Computed properties of Cu3CdZn2O6 (P3m1)

This crystal was derived from Mg3CdZn2O6 (P3m1; itself made from ZnO by substitution) by replacing Mg by Cu.

Structure relaxed by PBEsol in our DFT code. Also run on that structure: AM05+U (VASP; U = 5.2 eV on Cu d, U = 7.5 eV on Zn d). Relaxed separately: the machine-learned potential SevenNet-l3i5.

Computing times, on virtual CPUs of a shared AMD EPYC server
Method | k-points | One run
PBEsol (our DFT code) | 10×10×2 | 87 s on 1 CPU
AM05+U (VASP) | 10×10×2 | not given
SevenNet-l3i5 | n/a | under 1 s on 1 CPU
One run is the wall time to compute the 12-atom cell from scratch, at fixed geometry with those k-points, plus any analysis of its bands, orbitals and charges, which differs between methods.

PBEsol often misses the gap of magnetic compounds like this one. The density of states is a broadened average over interpolated bands, and can be 20% or more from the value at the Fermi level itself. The spins were started parallel, and another order may lie lower.

Property | PBEsol | AM05+U | SevenNet-l3i5
Formation energy (eV/atom) | −0.830 | n/a | −0.810
Spin moment per atom (μB) | 0.05 | 0.24 | n/a
Volume per atom (Å³) | 12.02 | n/a | 12.77
Bulk modulus (GPa) | n/a | n/a | 116
Density of states within 0.4 eV of E_F (states/eV per atom) | 0.67 | 0.41 | n/a

It has no band gap in PBEsol, and the states at the Fermi level are mainly Cu d and O p. With 14×14×3 k-points in place of 10×10×2, PBEsol converged to another spin state. The hybrid HSE06 in the program VASP has no result, as it failed a test of convergence.

At 0 K, SevenNet-l3i5 finds no imaginary vibration in a supercell of 48 atoms.

The crystal is trigonal (P3m1). Its primitive cell in extended XYZ format, in Å:
12
Lattice="3.2115 0 0 -1.6058 2.7812 0 0 0 16.1547" pbc="T T T"
O 1.606 0.927 4.419
O 0 1.854 1.829
O 1.606 0.927 10.307
O 0 1.854 7.67
O 1.606 0.927 15.394
O 0 1.854 12.861
Cu 0 1.854 16.033
Cu 1.606 0.927 13.473
Cu 0 1.854 10.908
Zn 1.606 0.927 2.492
Zn 1.606 0.927 8.344
Cd 0 1.854 5.487